Relaxed structures: V2TaNbO8

A uniaxial stress strained V2TaNbO8 along [010]. Positive strain is tensile. Indices refer to the conventional cell of the ordered crystal (Imm2). On the tetragonal axes of the simpler crystal in which Nb and Ta aren't told apart, [010] is of the type <100>. The atoms and the rest of the lattice relaxed, so that the only stress is the imposed one.

V2TaNbO8 (Imm2), spin-polarized, relaxed in PBE (VASP):
{"group": "Imm2", "cell": {"a": 6.687, "b": 6.691, "c": 6.002}, "sites": [["Nb", "2b", 0, 0.5, 0.9866], ["O", "4c", 0.1982, 0.5, 0.2497], ["O", "4c", 0.2047, 0.5, 0.7549], ["O", "4d", 0, 0.1983, 0.999], ["O", "4d", 0, 0.2033, 0.5049], ["Ta", "2a", 0, 0, 0.7407], ["V", "2a", 0, 0, 0.2522], ["V", "2b", 0, 0.5, 0.5036]]}

V2TaNbO8 (Imm2), -0.8% uniaxial strain along [010], spin-polarized, relaxed in PBE (VASP):
{"group": "Imm2", "cell": {"a": 6.637, "b": 6.684, "c": 6.022}, "sites": [["Nb", "2b", 0, 0.5, 0.5139], ["O", "4c", 0.1977, 0, 0.0004], ["O", "4c", 0.2035, 0, 0.4954], ["O", "4d", 0, 0.2956, 0.7449], ["O", "4d", 0, 0.3016, 0.2506], ["Ta", "2a", 0, 0, 0.2593], ["V", "2a", 0, 0, 0.7474], ["V", "2b", 0, 0.5, 0.997]]}

V2TaNbO8 (Imm2), -1.6% uniaxial strain along [010], spin-polarized, relaxed in PBE (VASP):
{"group": "Imm2", "cell": {"a": 6.583, "b": 6.68, "c": 6.045}, "sites": [["Nb", "2b", 0, 0.5, 0.5145], ["O", "4c", 0.197, 0, 0.9998], ["O", "4c", 0.2035, 0, 0.4957], ["O", "4d", 0, 0.2958, 0.7447], ["O", "4d", 0, 0.3014, 0.2509], ["Ta", "2a", 0, 0, 0.2591], ["V", "2a", 0, 0, 0.7468], ["V", "2b", 0, 0.5, 0.9975]]}

V2TaNbO8 (Imm2), -2.4% uniaxial strain along [010], spin-polarized, relaxed in PBE (VASP):
{"group": "Imm2", "cell": {"a": 6.53, "b": 6.677, "c": 6.069}, "sites": [["Nb", "2b", 0, 0.5, 0.5151], ["O", "4c", 0.1964, 0, 0.9992], ["O", "4c", 0.2034, 0, 0.4959], ["O", "4d", 0, 0.2961, 0.7445], ["O", "4d", 0, 0.3013, 0.2511], ["Ta", "2a", 0, 0, 0.2589], ["V", "2a", 0, 0, 0.7464], ["V", "2b", 0, 0.5, 0.9982]]}

V2TaNbO8 (Imm2), -2.4% uniaxial strain along [010], other dimensions held, spin-polarized, relaxed in PBE (VASP):
{"group": "Imm2", "cell": {"a": 6.53, "b": 6.687, "c": 6.001}, "sites": [["Nb", "2b", 0, 0.5, 0.515], ["O", "4c", 0.1971, 0, 0.9982], ["O", "4c", 0.2041, 0, 0.4969], ["O", "4d", 0, 0.2954, 0.7456], ["O", "4d", 0, 0.3006, 0.2504], ["Ta", "2a", 0, 0, 0.2587], ["V", "2a", 0, 0, 0.7463], ["V", "2b", 0, 0.5, 0.9978]]}
